Relaxed structures: Cs2AgInCl6

In Cs2AgInCl6, every Ag atom was replaced by Li or Cu. Each began in the structure of Cs2AgInCl6, and the atoms and the lattice relaxed within its symmetry.

Cs2LiInCl6 (Fm-3m), relaxed in PBE (GPAW):
{"group": "Fm-3m", "cell": {"a": 10.467}, "sites": [["Cl", "24e", 0, 0, 0.2446], ["Cs", "8c", 0.25, 0.25, 0.25], ["In", "4a", 0, 0, 0], ["Li", "4b", 0, 0, 0.5]]}

Cs2CuInCl6 (Fm-3m), unstable to distortion according to a learned potential, relaxed in PBE (GPAW):
{"group": "Fm-3m", "cell": {"a": 10.354}, "sites": [["Cl", "24e", 0, 0, 0.2512], ["Cs", "8c", 0.25, 0.25, 0.25], ["Cu", "4b", 0, 0, 0.5], ["In", "4a", 0, 0, 0]]}
